Relaxed structures: Ti2TaW2N5

One point defect at a time was put into Ti2TaW2N5: W-on-Ti antisite (site 1 of 2); W-on-Ti antisite (site 2 of 2); O interstitial. The perfect cell has 40 atoms. Its lattice was held, and the atoms relaxed.

Ti2TaW2N5 (P3m1), relaxed in r2SCAN+D3(BJ):
{"group": "P3m1", "cell": {"a": 2.882, "c": 13.927}, "sites": [["N", "1c", "2/3", "1/3", 0.0033], ["N", "1c", "2/3", "1/3", 0.201], ["N", "1c", "2/3", "1/3", 0.401], ["N", "1c", "2/3", "1/3", 0.5979], ["N", "1c", "2/3", "1/3", 0.7963], ["Ta", "1a", 0, 0, 0.9048], ["Ti", "1a", 0, 0, 0.1056], ["Ti", "1a", 0, 0, 0.2953], ["W", "1a", 0, 0, 0.496], ["W", "1a", 0, 0, 0.6987]]}

A neutral W-on-Ti antisite (site 1 of 2) in Ti2TaW2N5 (P3m1), 40-atom cell, relaxed in r2SCAN:
{"group": "P3m1", "cell": {"a": 5.785, "c": 13.969}, "sites": [["N", "1a", 0, 0, 0.2039], ["N", "1a", 0, 0, 0.401], ["N", "1a", 0, 0, 0.5965], ["N", "1a", 0, 0, 0.7993], ["N", "1a", 0, 0, 0.9977], ["N", "3d", 0.0001, 0.5, 0.2036], ["N", "3d", 0.0015, 0.5007, 0.5995], ["N", "3d", 0.5001, 0.0003, 0.9976], ["N", "3d", 0.5005, 0.001, 0.402], ["N", "3d", 0.5006, 0.0012, 0.7977], ["Ta", "1c", "2/3", "1/3", 0.0959], ["Ta", "3d", 0.1667, 0.3334, 0.0959], ["Ti", "1c", "2/3", "1/3", 0.8963], ["Ti", "3d", 0.1648, 0.3296, 0.8958], ["Ti", "3d", 0.1659, 0.3318, 0.7045], ["W", "1c", "2/3", "1/3", 0.3009], ["W", "1c", "2/3", "1/3", 0.5024], ["W", "1c", "2/3", "1/3", 0.702], ["W", "3d", 0.1664, 0.3329, 0.5033], ["W", "3d", 0.1672, 0.3344, 0.3014]]}

A neutral W-on-Ti antisite (site 1 of 2) in Ti2TaW2N5 (P3m1), 40-atom cell, relaxed in PBEsol:
{"group": "P3m1", "cell": {"a": 5.756, "c": 13.892}, "sites": [["N", "1a", 0, 0, 0.2029], ["N", "1a", 0, 0, 0.4013], ["N", "1a", 0, 0, 0.598], ["N", "1a", 0, 0, 0.7994], ["N", "1a", 0, 0, 0.9969], ["N", "3d", 0.0015, 0.5007, 0.6009], ["N", "3d", 0.5, 0, 0.2028], ["N", "3d", 0.5001, 0.0002, 0.9968], ["N", "3d", 0.5004, 0.0007, 0.4022], ["N", "3d", 0.5007, 0.0014, 0.7979], ["Ta", "1c", "2/3", "1/3", 0.0959], ["Ta", "3d", 0.1667, 0.3333, 0.0958], ["Ti", "1c", "2/3", "1/3", 0.8965], ["Ti", "3d", 0.1654, 0.3307, 0.8957], ["Ti", "3d", 0.1657, 0.3314, 0.7041], ["W", "1c", "2/3", "1/3", 0.301], ["W", "1c", "2/3", "1/3", 0.5023], ["W", "1c", "2/3", "1/3", 0.7022], ["W", "3d", 0.1664, 0.3328, 0.5036], ["W", "3d", 0.167, 0.3341, 0.3015]]}

A neutral W-on-Ti antisite (site 1 of 2) in Ti2TaW2N5 (P3m1), 40-atom cell, relaxed in r2SCAN+D3(BJ):
{"group": "P3m1", "cell": {"a": 5.763, "c": 13.927}, "sites": [["N", "1a", 0, 0, 0.2036], ["N", "1a", 0, 0, 0.4011], ["N", "1a", 0, 0, 0.5971], ["N", "1a", 0, 0, 0.7993], ["N", "1a", 0, 0, 0.9973], ["N", "3d", 0, 0.5, 0.2033], ["N", "3d", 0.0017, 0.5008, 0.6], ["N", "3d", 0.5001, 0.0002, 0.9972], ["N", "3d", 0.5005, 0.001, 0.4021], ["N", "3d", 0.5005, 0.001, 0.7979], ["Ta", "1c", "2/3", "1/3", 0.0957], ["Ta", "3d", 0.1667, 0.3334, 0.0957], ["Ti", "1c", "2/3", "1/3", 0.8963], ["Ti", "3d", 0.1649, 0.3298, 0.8957], ["Ti", "3d", 0.1659, 0.3318, 0.7045], ["W", "1c", "2/3", "1/3", 0.3009], ["W", "1c", "2/3", "1/3", 0.5026], ["W", "1c", "2/3", "1/3", 0.7021], ["W", "3d", 0.1665, 0.3329, 0.5035], ["W", "3d", 0.1672, 0.3344, 0.3014]]}

A neutral W-on-Ti antisite (site 2 of 2) in Ti2TaW2N5 (P3m1), 40-atom cell, relaxed in r2SCAN:
{"group": "P3m1", "cell": {"a": 5.785, "c": 13.969}, "sites": [["N", "1a", 0, 0, 0.2038], ["N", "1a", 0, 0, 0.4019], ["N", "1a", 0, 0, 0.5982], ["N", "1a", 0, 0, 0.7977], ["N", "1a", 0, 0, 0.999], ["N", "3d", 0.0004, 0.5002, 0.4019], ["N", "3d", 0.5001, 0.0002, 0.2042], ["N", "3d", 0.5002, 0.0004, 0.997], ["N", "3d", 0.5003, 0.0006, 0.7995], ["N", "3d", 0.5004, 0.0009, 0.5982], ["Ta", "1c", "2/3", "1/3", 0.0975], ["Ta", "3d", 0.1661, 0.3322, 0.0962], ["Ti", "1c", "2/3", "1/3", 0.7022], ["Ti", "3d", 0.1645, 0.329, 0.8945], ["Ti", "3d", 0.1652, 0.3304, 0.7032], ["W", "1c", "2/3", "1/3", 0.3018], ["W", "1c", "2/3", "1/3", 0.5032], ["W", "1c", "2/3", "1/3", 0.8957], ["W", "3d", 0.1664, 0.3328, 0.3016], ["W", "3d", 0.1667, 0.3333, 0.5034]]}

A neutral W-on-Ti antisite (site 2 of 2) in Ti2TaW2N5 (P3m1), 40-atom cell, relaxed in PBEsol:
{"group": "P3m1", "cell": {"a": 5.756, "c": 13.892}, "sites": [["N", "1a", 0, 0, 0.203], ["N", "1a", 0, 0, 0.4021], ["N", "1a", 0, 0, 0.5996], ["N", "1a", 0, 0, 0.7977], ["N", "1a", 0, 0, 0.9981], ["N", "3d", 0.0004, 0.5002, 0.402], ["N", "3d", 0.5001, 0.0002, 0.2034], ["N", "3d", 0.5003, 0.0006, 0.9962], ["N", "3d", 0.5004, 0.0008, 0.5995], ["N", "3d", 0.5005, 0.001, 0.7994], ["Ta", "1c", "2/3", "1/3", 0.0975], ["Ta", "3d", 0.1661, 0.3322, 0.0961], ["Ti", "1c", "2/3", "1/3", 0.7019], ["Ti", "3d", 0.1649, 0.3298, 0.8946], ["Ti", "3d", 0.1654, 0.3309, 0.7031], ["W", "1c", "2/3", "1/3", 0.3019], ["W", "1c", "2/3", "1/3", 0.5034], ["W", "1c", "2/3", "1/3", 0.8955], ["W", "3d", 0.1664, 0.3329, 0.3017], ["W", "3d", 0.1666, 0.3333, 0.5036]]}

A neutral W-on-Ti antisite (site 2 of 2) in Ti2TaW2N5 (P3m1), 40-atom cell, relaxed in r2SCAN+D3(BJ):
{"group": "P3m1", "cell": {"a": 5.763, "c": 13.927}, "sites": [["N", "1a", 0, 0, 0.2036], ["N", "1a", 0, 0, 0.402], ["N", "1a", 0, 0, 0.5987], ["N", "1a", 0, 0, 0.7977], ["N", "1a", 0, 0, 0.9986], ["N", "3d", 0.0004, 0.5002, 0.4019], ["N", "3d", 0.5001, 0.0002, 0.9967], ["N", "3d", 0.5001, 0.0002, 0.204], ["N", "3d", 0.5002, 0.0004, 0.7994], ["N", "3d", 0.5004, 0.0008, 0.5988], ["Ta", "1c", "2/3", "1/3", 0.0974], ["Ta", "3d", 0.1661, 0.3323, 0.0961], ["Ti", "1c", "2/3", "1/3", 0.7021], ["Ti", "3d", 0.1646, 0.3291, 0.8944], ["Ti", "3d", 0.1653, 0.3305, 0.7032], ["W", "1c", "2/3", "1/3", 0.3018], ["W", "1c", "2/3", "1/3", 0.5033], ["W", "1c", "2/3", "1/3", 0.8956], ["W", "3d", 0.1664, 0.3328, 0.3016], ["W", "3d", 0.1667, 0.3333, 0.5036]]}

A neutral O interstitial in Ti2TaW2N5 (P3m1), 40-atom cell, relaxed in r2SCAN:
{"group": "P3m1", "cell": {"a": 5.785, "c": 13.969}, "sites": [["N", "1b", "1/3", "2/3", 0.2054], ["N", "1b", "1/3", "2/3", 0.4023], ["N", "1b", "1/3", "2/3", 0.5973], ["N", "1b", "1/3", "2/3", 0.7957], ["N", "1b", "1/3", "2/3", 0.9984], ["N", "3d", 0.3156, 0.1578, 0.79], ["N", "3d", 0.3158, 0.1579, 0.0052], ["N", "3d", 0.3342, 0.1671, 0.4024], ["N", "3d", 0.3346, 0.1673, 0.5956], ["N", "3d", 0.3352, 0.1676, 0.2066], ["O", "1c", "2/3", "1/3", 0.898], ["Ta", "1a", 0, 0, 0.1011], ["Ta", "3d", 0.5005, 0.001, 0.0968], ["Ti", "1a", 0, 0, 0.701], ["Ti", "1a", 0, 0, 0.8937], ["Ti", "3d", 0.0188, 0.5094, 0.8941], ["Ti", "3d", 0.5016, 0.0031, 0.7031], ["W", "1a", 0, 0, 0.3029], ["W", "1a", 0, 0, 0.5025], ["W", "3d", 0.0006, 0.5003, 0.302], ["W", "3d", 0.0008, 0.5004, 0.503]]}

A neutral O interstitial in Ti2TaW2N5 (P3m1), 40-atom cell, relaxed in PBEsol:
{"group": "P3m1", "cell": {"a": 5.756, "c": 13.892}, "sites": [["N", "1b", "1/3", "2/3", 0.2043], ["N", "1b", "1/3", "2/3", 0.4023], ["N", "1b", "1/3", "2/3", 0.5985], ["N", "1b", "1/3", "2/3", 0.7955], ["N", "1b", "1/3", "2/3", 0.9979], ["N", "3d", 0.3157, 0.1579, 0.0039], ["N", "3d", 0.3168, 0.1584, 0.791], ["N", "3d", 0.3343, 0.1671, 0.4023], ["N", "3d", 0.335, 0.1675, 0.5972], ["N", "3d", 0.3354, 0.1677, 0.2055], ["O", "1c", "2/3", "1/3", 0.8982], ["Ta", "1a", 0, 0, 0.1011], ["Ta", "3d", 0.5005, 0.001, 0.0966], ["Ti", "1a", 0, 0, 0.7006], ["Ti", "1a", 0, 0, 0.8938], ["Ti", "3d", 0.019, 0.5095, 0.894], ["Ti", "3d", 0.501, 0.002, 0.7029], ["W", "1a", 0, 0, 0.3031], ["W", "1a", 0, 0, 0.5028], ["W", "3d", 0.0006, 0.5003, 0.302], ["W", "3d", 0.0008, 0.5004, 0.5033]]}

A neutral O interstitial in Ti2TaW2N5 (P3m1), 40-atom cell, relaxed in r2SCAN+D3(BJ):
{"group": "P3m1", "cell": {"a": 5.763, "c": 13.927}, "sites": [["N", "1b", "1/3", "2/3", 0.2051], ["N", "1b", "1/3", "2/3", 0.4024], ["N", "1b", "1/3", "2/3", 0.5979], ["N", "1b", "1/3", "2/3", 0.7956], ["N", "1b", "1/3", "2/3", 0.9981], ["N", "3d", 0.3157, 0.1579, 0.0046], ["N", "3d", 0.3159, 0.1579, 0.7903], ["N", "3d", 0.3342, 0.1671, 0.4024], ["N", "3d", 0.3346, 0.1673, 0.5962], ["N", "3d", 0.3352, 0.1676, 0.2063], ["O", "1c", "2/3", "1/3", 0.898], ["Ta", "1a", 0, 0, 0.101], ["Ta", "3d", 0.5005, 0.001, 0.0966], ["Ti", "1a", 0, 0, 0.701], ["Ti", "1a", 0, 0, 0.8937], ["Ti", "3d", 0.0191, 0.5095, 0.894], ["Ti", "3d", 0.5015, 0.003, 0.7031], ["W", "1a", 0, 0, 0.3029], ["W", "1a", 0, 0, 0.5027], ["W", "3d", 0.0006, 0.5003, 0.302], ["W", "3d", 0.0008, 0.5004, 0.5032]]}
